Relaxed structures: In2Ga2SeTe3

Biaxial strain was applied to In2Ga2SeTe3 in the (100) plane. Positive strain is tensile. Indices refer to the conventional cell of the ordered crystal (Fmm2). On the tetragonal axes of the simpler crystal in which Se and Te aren't told apart, (100) is of the type {001}. The atoms and the rest of the lattice relaxed, so that the only stress is the imposed one.

In2Ga2SeTe3 (Fmm2), unstable to distortion according to a learned potential, relaxed in r2SCAN (VASP):
{"group": "Fmm2", "cell": {"a": 7.063, "b": 11.756, "c": 11.632}, "sites": [["Ga", "8b", 0.25, 0.25, 0.2317], ["In", "8d", 0.2442, 0, 0.5005], ["Se", "4a", 0, 0, 0.3319], ["Te", "4a", 0, 0, 0.6941], ["Te", "8c", 0, 0.1851, 0.0049]]}

In2Ga2SeTe3 (Fmm2), unstable to distortion according to a learned potential, relaxed in PBE (VASP):
{"group": "Fmm2", "cell": {"a": 7.079, "b": 11.734, "c": 11.604}, "sites": [["Ga", "8b", 0.25, 0.25, 0.2434], ["In", "8d", 0.2449, 0, 0.497], ["Se", "4a", 0, 0, 0.3242], ["Te", "4a", 0, 0, 0.6929], ["Te", "8c", 0, 0.1882, 0.001]]}

In2Ga2SeTe3 (Fmm2), unstable to distortion according to a learned potential, relaxed in RPBE (SIESTA):
{"group": "Fmm2", "cell": {"a": 7.244, "b": 12.091, "c": 11.974}, "sites": [["Ga", "8b", 0.25, 0.25, 0.2451], ["In", "8d", 0.245, 0, 0.4971], ["Se", "4a", 0, 0, 0.328], ["Te", "4a", 0, 0, 0.6878], ["Te", "8c", 0, 0.1841, 0.9999]]}

In2Ga2SeTe3 (Fmm2), -3% biaxial strain in the (100) plane, relaxed in r2SCAN (VASP):
{"group": "Fmm2", "cell": {"a": 7.142, "b": 11.403, "c": 11.282}, "sites": [["Ga", "8b", 0.25, 0.25, 0.2419], ["In", "8d", 0.2442, 0, 0.4966], ["Se", "4a", 0, 0, 0.3231], ["Te", "4a", 0, 0, 0.6939], ["Te", "8c", 0, 0.1886, 0.003]]}

In2Ga2SeTe3 (Fmm2), -3% biaxial strain in the (100) plane, relaxed in PBE (VASP):
{"group": "Fmm2", "cell": {"a": 7.172, "b": 11.382, "c": 11.255}, "sites": [["Ga", "8b", 0.25, 0.25, 0.2473], ["In", "8d", 0.2444, 0, 0.495], ["Se", "4a", 0, 0, 0.3178], ["Te", "4a", 0, 0, 0.695], ["Te", "8c", 0, 0.1918, 0.0013]]}

In2Ga2SeTe3 (Fmm2), -3% biaxial strain in the (100) plane, relaxed in RPBE (SIESTA):
{"group": "Fmm2", "cell": {"a": 7.324, "b": 11.731, "c": 11.597}, "sites": [["Ga", "8b", 0.25, 0.25, 0.2529], ["In", "8d", 0.2446, 0, 0.5042], ["Se", "4a", 0, 0, 0.678], ["Te", "4a", 0, 0, 0.3091], ["Te", "8c", 0, 0.1877, 0.9994]]}

In2Ga2SeTe3 (Fmm2), -1.5% biaxial strain in the (100) plane, relaxed in r2SCAN (VASP):
{"group": "Fmm2", "cell": {"a": 7.1, "b": 11.579, "c": 11.457}, "sites": [["Ga", "8b", 0.25, 0.25, 0.2378], ["In", "8d", 0.2442, 0, 0.4981], ["Se", "4a", 0, 0, 0.3271], ["Te", "4a", 0, 0, 0.6936], ["Te", "8c", 0, 0.1868, 0.0037]]}

In2Ga2SeTe3 (Fmm2), -1.5% biaxial strain in the (100) plane, relaxed in PBE (VASP):
{"group": "Fmm2", "cell": {"a": 7.123, "b": 11.558, "c": 11.43}, "sites": [["Ga", "8b", 0.25, 0.25, 0.2458], ["In", "8d", 0.2447, 0, 0.4959], ["Se", "4a", 0, 0, 0.3209], ["Te", "4a", 0, 0, 0.6938], ["Te", "8c", 0, 0.19, 0.0009]]}

In2Ga2SeTe3 (Fmm2), -1.5% biaxial strain in the (100) plane, relaxed in RPBE (SIESTA):
{"group": "Fmm2", "cell": {"a": 7.281, "b": 11.913, "c": 11.777}, "sites": [["Ga", "8b", 0.25, 0.25, 0.2464], ["In", "8d", 0.2448, 0, 0.4964], ["Se", "4a", 0, 0, 0.3248], ["Te", "4a", 0, 0, 0.6894], ["Te", "8c", 0, 0.1859, 0.0001]]}

In2Ga2SeTe3 (Fmm2), +1.5% biaxial strain in the (100) plane, relaxed in r2SCAN (VASP):
{"group": "Fmm2", "cell": {"a": 7.028, "b": 11.932, "c": 11.806}, "sites": [["Ga", "8b", 0.25, 0.25, 0.2268], ["In", "8d", 0.2441, 0, 0.5024], ["Se", "4a", 0, 0, 0.3361], ["Te", "4a", 0, 0, 0.6941], ["Te", "8c", 0, 0.1834, 0.0057]]}

In2Ga2SeTe3 (Fmm2), +1.5% biaxial strain in the (100) plane, relaxed in PBE (VASP):
{"group": "Fmm2", "cell": {"a": 7.041, "b": 11.91, "c": 11.778}, "sites": [["Ga", "8b", 0.25, 0.25, 0.2372], ["In", "8d", 0.245, 0, 0.4993], ["Se", "4a", 0, 0, 0.3291], ["Te", "4a", 0, 0, 0.6934], ["Te", "8c", 0, 0.1864, 0.0023]]}

In2Ga2SeTe3 (Fmm2), +1.5% biaxial strain in the (100) plane, relaxed in RPBE (SIESTA):
{"group": "Fmm2", "cell": {"a": 7.209, "b": 12.276, "c": 12.135}, "sites": [["Ga", "8b", 0.25, 0.25, 0.2387], ["In", "8d", 0.2451, 0, 0.4994], ["Se", "4a", 0, 0, 0.3327], ["Te", "4a", 0, 0, 0.6885], ["Te", "8c", 0, 0.1822, 0.0013]]}

In2Ga2SeTe3 (Fmm2), +3% biaxial strain in the (100) plane, relaxed in r2SCAN (VASP):
{"group": "Fmm2", "cell": {"a": 6.995, "b": 12.108, "c": 11.98}, "sites": [["Ga", "8b", 0.25, 0.25, 0.2215], ["In", "8d", 0.244, 0, 0.5046], ["Se", "4a", 0, 0, 0.3406], ["Te", "4a", 0, 0, 0.6941], ["Te", "8c", 0, 0.1816, 0.0066]]}

In2Ga2SeTe3 (Fmm2), +3% biaxial strain in the (100) plane, relaxed in PBE (VASP):
{"group": "Fmm2", "cell": {"a": 7.013, "b": 12.086, "c": 11.952}, "sites": [["Ga", "8b", 0.25, 0.25, 0.2705], ["In", "8d", 0.2448, 0, 0.4979], ["Se", "4a", 0, 0, 0.6654], ["Te", "4a", 0, 0, 0.3056], ["Te", "8c", 0, 0.1845, 0.9961]]}

In2Ga2SeTe3 (Fmm2), +3% biaxial strain in the (100) plane, relaxed in RPBE (SIESTA):
{"group": "Fmm2", "cell": {"a": 7.195, "b": 12.457, "c": 12.315}, "sites": [["Ga", "8b", 0.25, 0.25, 0.2717], ["In", "8d", 0.2446, 0, 0.497], ["Se", "4a", 0, 0, 0.6606], ["Te", "4a", 0, 0, 0.3098], ["Te", "8c", 0, 0.18, 0.9961]]}

In2Ga2SeTe3 (Fmm2), +3% biaxial strain in the (100) plane, other dimensions held, relaxed in r2SCAN (VASP):
{"group": "Fmm2", "cell": {"a": 7.063, "b": 12.108, "c": 11.98}, "sites": [["Ga", "8b", 0.25, 0.25, 0.2208], ["In", "8d", 0.2437, 0, 0.5047], ["Se", "4a", 0, 0, 0.3415], ["Te", "4a", 0, 0, 0.6937], ["Te", "8c", 0, 0.1809, 0.0069]]}

In2Ga2SeTe3 (Fmm2), +3% biaxial strain in the (100) plane, other dimensions held, relaxed in PBE (VASP):
{"group": "Fmm2", "cell": {"a": 7.079, "b": 12.086, "c": 11.952}, "sites": [["Ga", "8b", 0.25, 0.25, 0.2715], ["In", "8d", 0.2445, 0, 0.4976], ["Se", "4a", 0, 0, 0.6643], ["Te", "4a", 0, 0, 0.306], ["Te", "8c", 0, 0.1838, 0.9958]]}

In2Ga2SeTe3 (Fmm2), +3% biaxial strain in the (100) plane, other dimensions held, relaxed in RPBE (SIESTA):
{"group": "Fmm2", "cell": {"a": 7.241, "b": 12.457, "c": 12.315}, "sites": [["Ga", "8b", 0.25, 0.25, 0.2721], ["In", "8d", 0.2446, 0, 0.4968], ["Se", "4a", 0, 0, 0.6599], ["Te", "4a", 0, 0, 0.31], ["Te", "8c", 0, 0.1796, 0.9961]]}
